Relaxed structures: In3GaS3Se3

In In3GaS3Se3, every In atom was replaced by Al or Sb. Each began in the structure of In3GaS3Se3, and the atoms and the lattice relaxed within its symmetry.

In3GaS3Se3 (R3), relaxed in PBEsol+D3(BJ) (GPAW):
{"group": "R3", "cell": {"a": 6.575, "c": 17.587}, "sites": [["Ga", "3a", 0, 0, 0.1444], ["In", "3a", 0, 0, 0.3638], ["In", "3a", 0, 0, 0.6476], ["In", "3a", 0, 0, 0.8503], ["S", "9b", 0.0161, 0.3702, 0.417], ["Se", "9b", 0.0028, 0.712, 0.2477]]}

In3GaS3Se3 (R3), relaxed in HSE06 (our DFT code):
{"group": "R3", "cell": {"a": 6.648, "c": 17.814}, "sites": [["Ga", "3a", 0, 0, 0.8564], ["In", "3a", 0, 0, 0.1491], ["In", "3a", 0, 0, 0.3529], ["In", "3a", 0, 0, 0.6378], ["S", "9b", 0.0356, 0.349, 0.9156], ["Se", "9b", 0.0442, 0.6699, 0.419]]}

In3GaS3Se3 (R3), relaxed in HSE12s (VASP):
{"group": "R3", "cell": {"a": 6.626, "c": 17.754}, "sites": [["Ga", "3a", 0, 0, 0.1435], ["In", "3a", 0, 0, 0.362], ["In", "3a", 0, 0, 0.6472], ["In", "3a", 0, 0, 0.8512], ["S", "9b", 0.0156, 0.3687, 0.4177], ["Se", "9b", 0.0035, 0.7109, 0.2476]]}

In3GaS3Se3 (R3), relaxed in LDA (CP2K):
{"group": "R3", "cell": {"a": 6.598, "c": 17.695}, "sites": [["Ga", "3a", 0, 0, 0.8569], ["In", "3a", 0, 0, 0.1493], ["In", "3a", 0, 0, 0.3525], ["In", "3a", 0, 0, 0.6367], ["S", "9b", 0.0374, 0.3495, 0.9159], ["Se", "9b", 0.0464, 0.67, 0.419]]}

Al3GaS3Se3 (R3), relaxed in r2SCAN (our DFT code):
{"group": "R3", "cell": {"a": 6.249, "c": 16.935}, "sites": [["Al", "3a", 0, 0, 0.1551], ["Al", "3a", 0, 0, 0.3446], ["Al", "3a", 0, 0, 0.6483], ["Ga", "3a", 0, 0, 0.8548], ["S", "9b", 0.0061, 0.3048, 0.2501], ["Se", "9b", 0.0012, 0.6917, 0.7489]]}

Al3GaS3Se3 (R3), relaxed in HSE06 (our DFT code):
{"group": "R3", "cell": {"a": 6.236, "c": 16.888}, "sites": [["Al", "3a", 0, 0, 0.1549], ["Al", "3a", 0, 0, 0.3446], ["Al", "3a", 0, 0, 0.6483], ["Ga", "3a", 0, 0, 0.8553], ["S", "9b", 0.0061, 0.3042, 0.25], ["Se", "9b", 0.0011, 0.6926, 0.7489]]}

Al3GaS3Se3 (R3), relaxed in HSE12s (VASP):
{"group": "R3", "cell": {"a": 6.21, "c": 16.823}, "sites": [["Al", "3a", 0, 0, 0.3517], ["Al", "3a", 0, 0, 0.6553], ["Al", "3a", 0, 0, 0.8454], ["Ga", "3a", 0, 0, 0.1443], ["S", "9b", 0.0354, 0.3625, 0.4167], ["Se", "9b", 0.0259, 0.6677, 0.9178]]}

Sb3GaS3Se3 (R3), unstable to distortion according to a learned potential, relaxed in PBEsol+D3(BJ) (GPAW):
{"group": "R3", "cell": {"a": 6.74, "c": 18.471}, "sites": [["Ga", "3a", 0, 0, 0.8504], ["S", "9b", 0.004, 0.3793, 0.5803], ["Sb", "3a", 0, 0, 0.1625], ["Sb", "3a", 0, 0, 0.3515], ["Sb", "3a", 0, 0, 0.6424], ["Se", "9b", 0.0491, 0.6754, 0.4174]]}

Sb3GaS3Se3 (R3), unstable to distortion according to a learned potential, relaxed in LDA (CP2K):
{"group": "R3", "cell": {"a": 6.803, "c": 18.725}, "sites": [["Ga", "3a", 0, 0, 0.8571], ["S", "9b", 0.001, 0.3812, 0.5774], ["Sb", "3a", 0, 0, 0.1597], ["Sb", "3a", 0, 0, 0.3519], ["Sb", "3a", 0, 0, 0.6454], ["Se", "9b", 0.06, 0.6868, 0.4179]]}

Sb3GaS3Se3 (R3), held on the lattice of In3GaS3Se3, relaxed in PBEsol (our DFT code):
{"group": "R3", "cell": {"a": 6.632, "c": 17.826}, "sites": [["Ga", "3a", 0, 0, 0.1506], ["S", "9b", 0.0512, 0.3432, 0.7501], ["Sb", "3a", 0, 0, 0.3643], ["Sb", "3a", 0, 0, 0.6478], ["Sb", "3a", 0, 0, 0.8389], ["Se", "9b", 0.0027, 0.7127, 0.2493]]}

Sb3GaS3Se3 (R3), held on the lattice of In3GaS3Se3, relaxed in r2SCAN (our DFT code):
{"group": "R3", "cell": {"a": 6.66, "c": 17.937}, "sites": [["Ga", "3a", 0, 0, 0.8501], ["S", "9b", 0.0105, 0.382, 0.5814], ["Sb", "3a", 0, 0, 0.1622], ["Sb", "3a", 0, 0, 0.3538], ["Sb", "3a", 0, 0, 0.6374], ["Se", "9b", 0.0453, 0.6722, 0.4175]]}

Sb3GaS3Se3 (R3), held on the lattice of In3GaS3Se3, relaxed in HSE06 (our DFT code):
{"group": "R3", "cell": {"a": 6.648, "c": 17.815}, "sites": [["Ga", "3a", 0, 0, 0.1495], ["S", "9b", 0.0496, 0.3419, 0.7523], ["Sb", "3a", 0, 0, 0.3621], ["Sb", "3a", 0, 0, 0.6453], ["Sb", "3a", 0, 0, 0.8366], ["Se", "9b", 0.0061, 0.7143, 0.2499]]}

Sb3GaS3Se3 (R3), held on the lattice of In3GaS3Se3, relaxed in HSE12s (VASP):
{"group": "R3", "cell": {"a": 6.626, "c": 17.755}, "sites": [["Ga", "3a", 0, 0, 0.8512], ["S", "9b", 0.0074, 0.3812, 0.5808], ["Sb", "3a", 0, 0, 0.1626], ["Sb", "3a", 0, 0, 0.354], ["Sb", "3a", 0, 0, 0.6388], ["Se", "9b", 0.0476, 0.6738, 0.417]]}
